Tetragonal LiBiHf2O6 from first principles

This crystal was derived from LiBiSn2O6 (P4/mmm; itself made from PbTiO3 by substitution) by replacing Sn by Hf.

How was it computed?
The geometry is from PBE (our DFT code, 420 eV cutoff) under symmetry constraints. Single-point runs followed with the hybrid HSE06@PBE (GPAW). Values from the machine-learned potential MACE-MPA-0 follow a separate relaxation.

Computing times, on virtual CPUs of a shared Intel Xeon (Granite Rapids) server
Method | k-points | One run
PBE (our DFT code) | 8×8×4 | 48 s on 1 CPU
r2SCAN (our DFT code) | 8×8×4 | 44 s on 1 CPU
HSE06@PBE (GPAW) | 4×4×2 | not given
MACE-MPA-0 | n/a | under 1 s on 1 CPU
One run is the wall time to compute the 10-atom cell from scratch, at fixed geometry with those k-points, plus any analysis of its bands, orbitals and charges, which differs between methods.

A machine-learned potential finds that this structure, once disturbed, distorts and gains at least 183 meV per atom. Spin-orbit coupling is left out of the properties listed below, though the crystal holds Bi.

Where are the atoms?
{"space_group": "P4/mmm (No. 123)", "abc_angstrom": [4.093, 4.093, 8.276], "angles": [90, 90, 90], "sites": [["Li", "1b", 0, 0, 0.5], ["O", "4i", 0, 0.5, 0.2216], ["O", "1c", 0.5, 0.5, 0], ["O", "1d", 0.5, 0.5, 0.5], ["Hf", "2h", 0.5, 0.5, 0.2534], ["Bi", "1a", 0, 0, 0]]}

What does the calculation predict?
Property | Method and value
Band gap (eV) | PBE gives 1.93, HSE06@PBE gives 3.29
Formation energy (eV/atom) | PBE gives −2.466, MACE-MPA-0 gives −2.688
Volume per atom (Å³) | PBE gives 13.86, MACE-MPA-0 gives 13.84
Harmonic-mean electron mass (m_e) | PBE gives 0.455
Highest TO phonon at Γ (cm⁻¹) | PBE gives 773, MACE-MPA-0 gives 792

In PBE the gap is indirect; the valence edge is mainly O p.

What is known of its stability?
At 0 K, PBE finds it unstable, with imaginary vibration at the zone centre (down to 233i cm⁻¹).